Magnetic moments of Li4Ni3TeO8 (R-3m)

The starting structure is Materials Project mp-756871.

Method
VASP relaxed the atoms and the lattice in PBE+U, with PBE PAW potentials (Li_sv, O, Ni_pv, Te), a 520 eV cutoff, Gaussian smearing of 0.05 eV, U = 6.2 eV on Ni d and 5×5×5 k-points along the computed cell's own vectors. r2SCAN was run once at that geometry, with no U, from the same starting spins. The spins are collinear and spin–orbit coupling is left out, so no moment has an orbital part. An atom's moment is the part within a sphere round it, so the atoms' moments needn't add up to the cell's. In a test, such moments on V to Ni lay typically 0.2 to 0.4 μB from measured ordered moments. In a test, a search of spin orders like the one below ended with antiparallel spins for three in four known antiferromagnets, and with parallel ones for seven in eight ferromagnets.

Computing times, on virtual CPUs of a shared Intel Xeon server
Method | k-points | Work | Runs | Total CPU time
PBE+U (VASP) | 5×5×5 | 1 cell of 16 atoms, relaxed | 6 | 53 min
r2SCAN (VASP) | 5×5×5 | 1 cell of 16 atoms, fixed geometry | 1 | 17 min
A total includes any relaxation, mostly from another method's geometry, and further runs for band edges, spin states, other properties or references, whose cells and meshes can differ.

The PBE+U formation energy is against the pure elements, each relaxed by the same method but with no U on Ni. It includes the fitted corrections of Wang et al. (2021) that the Materials Project uses: −0.687 eV for each O and −2.541 eV for each Ni. In a test on known compounds, such values lay typically 0.05 eV per atom from measured enthalpies, and over 0.18 in one case of ten. It doesn't show whether the crystal is stable against other compounds.

Structure
The crystal is trigonal, R-3m (No. 166, hexagonal axes), with a = 6.028 Å, c = 14.534 Å. These and the sites are of the conventional cell, and the computed one has 16 atoms.

Element | Site | Position | Spin moment in PBE+U (μB) | Spin moment in r2SCAN (μB)
Li | 3b | 0, 0, 1/2 | 0.00 | 0.00
Li | 9d | 0, 1/2, 1/2 | 0.00 | 0.00
O | 6c | 0, 0, 0.2595 | 0.11 | 0.18
O | 18h | 0.1540, 0.3080, 0.0777 | 0.06 | 0.10
Ni | 9e | 0, 1/2, 0 | 1.76 | 1.65
Te | 3a | 0, 0, 0 | 0.00 | −0.02

Results
Property | Method and value
Net spin moment of the 16-atom cell | PBE+U gives 6.00 μB, r2SCAN gives 6.00 μB
Formation energy | PBE+U gives −1.746 eV/atom
Volume | PBE+U gives 9.53 Å³ per atom

In PBE+U the state given has parallel spins, and a gap at the computed k-points. Its spins started with sizes of 1 μB on Ni. The crystal was first relaxed from a start with parallel spins, and one other pattern of signs was then tried at that geometry. The first state is the one given. The other had antiparallel spins that don't cancel, with a net moment of 2.00 μB for this cell, and lay 4 meV per atom of Ni above it. So small a difference leaves the true order open. The relaxation kept the symmetry of the atoms and their starting spins. Any distortions of under 0.02 Å were then averaged out.